Computed properties of Sc4P3S (Cmmm)

This crystal was modelled from Sc4As3S (Cmmm) by replacing As by P.

Method
Our DFT code relaxed the cell in r2SCAN, with our DFT code's soft PAW datasets, plane waves to 500 eV, Gaussian smearing of 0.1 eV. A copy was also relaxed with the hybrid HSE06 (our DFT code) and PBEsol (our DFT code).

Computing times, on virtual CPUs of a shared AMD EPYC server
Method | k-points | One run
r2SCAN (our DFT code) | 6×6×10 | 44 s on 1 CPU
PBEsol (our DFT code) | 6×6×10 | 26 s on 1 CPU
rMS-RPBEl (VASP) | 6×6×10 | not given
r2SCAN+SOC (our DFT code) | 6×6×10 | 74 s on 2 CPUs
HSE06 (our DFT code) | 5×5×8 | 56 s on 4 CPUs
One run is the wall time to compute the 8-atom cell from scratch, at fixed geometry with those k-points, plus any analysis of its bands, orbitals and charges, which differs between methods.

The formation energy's elemental references include orthorhombic P and the S8 molecule. HSE06 tends to make a metal's bands too wide and its moments too large, so a GGA is often nearer to measurement. The density of states is a broadened average over interpolated bands, and can be 20% or more from the value at the Fermi level itself.

Structure
data_Sc4P3S
_symmetry_space_group_name_H-M 'Cmmm'
_symmetry_Int_Tables_number 65
_cell_length_a 7.49
_cell_length_b 10.576
_cell_length_c 3.74
_cell_angle_alpha 90
_cell_angle_beta 90
_cell_angle_gamma 90
loop_
_atom_site_label
_atom_site_fract_x
_atom_site_fract_y
_atom_site_fract_z
S1 0 0 0.5
Sc1 0.2554 0 0
Sc2 0 0.252 0.5
P1 0 0.5 0.5
P2 0.25 0.25 0

Properties
Property | Method and value
Formation energy (eV/atom) | r2SCAN gives −1.880, HSE06 gives −1.855, PBEsol gives −1.726
Volume per atom (Å³) | r2SCAN gives 18.52, HSE06 gives 18.35, PBEsol gives 17.84
Bulk modulus (GPa) | HSE06 gives 106, PBEsol gives 106
Density of states at E_F (states/eV per atom) | r2SCAN gives 0.21, HSE06 gives 0.19, PBEsol gives 0.21
Shear modulus (GPa) | HSE06 gives 75, PBEsol gives 72
Debye temperature from elasticity (K) | HSE06 gives 584, PBEsol gives 570

It has no band gap in r2SCAN, and the states at the Fermi level are mainly Sc d. It has none in HSE06 either.

Stability
At 0 K, r2SCAN finds no imaginary vibration at the zone centre.